Relaxed structures: SnO

The crystal structure of SnO was changed from Cmce to rocksalt or Pmn21. The composition was held, and the atoms and the lattice relaxed within each structure's symmetry.

SnO (Fm-3m), unstable to distortion according to a learned potential, relaxed in rev-vdW-DF2 (VASP):
{"group": "Fm-3m", "cell": {"a": 5.089}, "sites": [["O", "4b", 0, 0, 0.5], ["Sn", "4a", 0, 0, 0]]}
